Relaxed structures: DyVO4

In DyVO4, every Dy atom was replaced by Sc, Lu or Bi. Each began in the structure of DyVO4, and the atoms and the lattice relaxed within its symmetry.

ScVO4 (I41/amd), relaxed in PBEsol:
{"group": "I4_1/amd", "origin": 2, "cell": {"a": 6.77, "c": 6.074}, "sites": [["O", "16h", 0, 0.0565, 0.696], ["Sc", "4b", 0, 0.25, 0.375], ["V", "4a", 0, 0.25, 0.875]]}

ScVO4 (I41/amd), held on the lattice of DyVO4, relaxed in PBEsol:
{"group": "I4_1/amd", "origin": 2, "cell": {"a": 7.121, "c": 6.229}, "sites": [["O", "16h", 0, 0.064, 0.6962], ["Sc", "4b", 0, 0.25, 0.375], ["V", "4a", 0, 0.25, 0.875]]}

ScVO4 (I41/amd), held on the lattice of DyVO4, relaxed in r2SCAN:
{"group": "I4_1/amd", "origin": 2, "cell": {"a": 7.122, "c": 6.305}, "sites": [["O", "16h", 0, 0.0639, 0.6981], ["Sc", "4b", 0, 0.25, 0.375], ["V", "4a", 0, 0.25, 0.875]]}
